Relaxed structures: CaAlF6

In CaAlF6, every Ca atom was replaced by Sr or Ba. Each began in the structure of CaAlF6, and the atoms and the lattice relaxed within its symmetry.

CaAlF6 (Fm-3m), relaxed in WC (GPAW):
{"group": "Fm-3m", "cell": {"a": 8.093}, "sites": [["Al", "4b", 0, 0, 0.5], ["Ca", "4a", 0, 0, 0], ["F", "24e", 0, 0, 0.2767]]}

CaAlF6 (Fm-3m), relaxed in TPSS (VASP):
{"group": "Fm-3m", "cell": {"a": 8.129}, "sites": [["Al", "4b", 0, 0, 0.5], ["Ca", "4a", 0, 0, 0], ["F", "24e", 0, 0, 0.2778]]}

CaAlF6 (Fm-3m), relaxed in mBEEF (VASP):
{"group": "Fm-3m", "cell": {"a": 8.124}, "sites": [["Al", "4b", 0, 0, 0.5], ["Ca", "4a", 0, 0, 0], ["F", "24e", 0, 0, 0.2794]]}

CaAlF6 (Fm-3m), relaxed in HSEsol (our DFT code):
{"group": "Fm-3m", "cell": {"a": 8.022}, "sites": [["Al", "4b", 0, 0, 0.5], ["Ca", "4a", 0, 0, 0], ["F", "24e", 0, 0, 0.2781]]}

SrAlF6 (Fm-3m), relaxed in PBEsol (our DFT code):
{"group": "Fm-3m", "cell": {"a": 8.396}, "sites": [["Al", "4b", 0, 0, 0.5], ["F", "24e", 0, 0, 0.2857], ["Sr", "4a", 0, 0, 0]]}

SrAlF6 (Fm-3m), relaxed in WC (GPAW):
{"group": "Fm-3m", "cell": {"a": 8.419}, "sites": [["Al", "4b", 0, 0, 0.5], ["F", "24e", 0, 0, 0.2853], ["Sr", "4a", 0, 0, 0]]}

SrAlF6 (Fm-3m), relaxed in TPSS (VASP):
{"group": "Fm-3m", "cell": {"a": 8.473}, "sites": [["Al", "4b", 0, 0, 0.5], ["F", "24e", 0, 0, 0.2867], ["Sr", "4a", 0, 0, 0]]}

SrAlF6 (Fm-3m), relaxed in mBEEF (VASP):
{"group": "Fm-3m", "cell": {"a": 8.432}, "sites": [["Al", "4b", 0, 0, 0.5], ["F", "24e", 0, 0, 0.2874], ["Sr", "4a", 0, 0, 0]]}

SrAlF6 (Fm-3m), relaxed in HSE06 (our DFT code):
{"group": "Fm-3m", "cell": {"a": 8.423}, "sites": [["Al", "4b", 0, 0, 0.5], ["F", "24e", 0, 0, 0.2871], ["Sr", "4a", 0, 0, 0]]}

SrAlF6 (Fm-3m), relaxed in HSEsol (our DFT code):
{"group": "Fm-3m", "cell": {"a": 8.348}, "sites": [["Al", "4b", 0, 0, 0.5], ["F", "24e", 0, 0, 0.2866], ["Sr", "4a", 0, 0, 0]]}

SrAlF6 (Fm-3m), relaxed in LDA (SIESTA):
{"group": "Fm-3m", "cell": {"a": 8.27}, "sites": [["Al", "4b", 0, 0, 0.5], ["F", "24e", 0, 0, 0.2843], ["Sr", "4a", 0, 0, 0]]}

BaAlF6 (Fm-3m), relaxed in PBEsol (our DFT code):
{"group": "Fm-3m", "cell": {"a": 8.742}, "sites": [["Al", "4b", 0, 0, 0.5], ["Ba", "4a", 0, 0, 0], ["F", "24e", 0, 0, 0.294]]}

BaAlF6 (Fm-3m), relaxed in WC (GPAW):
{"group": "Fm-3m", "cell": {"a": 8.781}, "sites": [["Al", "4b", 0, 0, 0.5], ["Ba", "4a", 0, 0, 0], ["F", "24e", 0, 0, 0.2939]]}

BaAlF6 (Fm-3m), relaxed in TPSS (VASP):
{"group": "Fm-3m", "cell": {"a": 8.814}, "sites": [["Al", "4b", 0, 0, 0.5], ["Ba", "4a", 0, 0, 0], ["F", "24e", 0, 0, 0.2948]]}

BaAlF6 (Fm-3m), relaxed in mBEEF (VASP):
{"group": "Fm-3m", "cell": {"a": 8.778}, "sites": [["Al", "4b", 0, 0, 0.5], ["Ba", "4a", 0, 0, 0], ["F", "24e", 0, 0, 0.2956]]}

BaAlF6 (Fm-3m), relaxed in HSE06 (our DFT code):
{"group": "Fm-3m", "cell": {"a": 8.784}, "sites": [["Al", "4b", 0, 0, 0.5], ["Ba", "4a", 0, 0, 0], ["F", "24e", 0, 0, 0.2957]]}

BaAlF6 (Fm-3m), relaxed in HSEsol (our DFT code):
{"group": "Fm-3m", "cell": {"a": 8.704}, "sites": [["Al", "4b", 0, 0, 0.5], ["Ba", "4a", 0, 0, 0], ["F", "24e", 0, 0, 0.2952]]}

BaAlF6 (Fm-3m), relaxed in LDA (SIESTA):
{"group": "Fm-3m", "cell": {"a": 8.61}, "sites": [["Al", "4b", 0, 0, 0.5], ["Ba", "4a", 0, 0, 0], ["F", "24e", 0, 0, 0.2926]]}

SrAlF6 (Fm-3m), held on the lattice of CaAlF6, relaxed in r2SCAN (our DFT code):
{"group": "Fm-3m", "cell": {"a": 8.072}, "sites": [["Al", "4b", 0, 0, 0.5], ["F", "24e", 0, 0, 0.2832], ["Sr", "4a", 0, 0, 0]]}

SrAlF6 (Fm-3m), held on the lattice of CaAlF6, relaxed in PBEsol (our DFT code):
{"group": "Fm-3m", "cell": {"a": 8.071}, "sites": [["Al", "4b", 0, 0, 0.5], ["F", "24e", 0, 0, 0.2823], ["Sr", "4a", 0, 0, 0]]}

SrAlF6 (Fm-3m), held on the lattice of CaAlF6, relaxed in WC (GPAW):
{"group": "Fm-3m", "cell": {"a": 8.093}, "sites": [["Al", "4b", 0, 0, 0.5], ["F", "24e", 0, 0, 0.2818], ["Sr", "4a", 0, 0, 0]]}

SrAlF6 (Fm-3m), held on the lattice of CaAlF6, relaxed in TPSS (VASP):
{"group": "Fm-3m", "cell": {"a": 8.13}, "sites": [["Al", "4b", 0, 0, 0.5], ["F", "24e", 0, 0, 0.2831], ["Sr", "4a", 0, 0, 0]]}

SrAlF6 (Fm-3m), held on the lattice of CaAlF6, relaxed in mBEEF (VASP):
{"group": "Fm-3m", "cell": {"a": 8.124}, "sites": [["Al", "4b", 0, 0, 0.5], ["F", "24e", 0, 0, 0.284], ["Sr", "4a", 0, 0, 0]]}

SrAlF6 (Fm-3m), held on the lattice of CaAlF6, relaxed in HSE06 (our DFT code):
{"group": "Fm-3m", "cell": {"a": 8.094}, "sites": [["Al", "4b", 0, 0, 0.5], ["F", "24e", 0, 0, 0.2834], ["Sr", "4a", 0, 0, 0]]}

SrAlF6 (Fm-3m), held on the lattice of CaAlF6, relaxed in HSEsol (our DFT code):
{"group": "Fm-3m", "cell": {"a": 8.022}, "sites": [["Al", "4b", 0, 0, 0.5], ["F", "24e", 0, 0, 0.283], ["Sr", "4a", 0, 0, 0]]}

SrAlF6 (Fm-3m), held on the lattice of CaAlF6, relaxed in LDA (SIESTA):
{"group": "Fm-3m", "cell": {"a": 7.937}, "sites": [["Al", "4b", 0, 0, 0.5], ["F", "24e", 0, 0, 0.2812], ["Sr", "4a", 0, 0, 0]]}
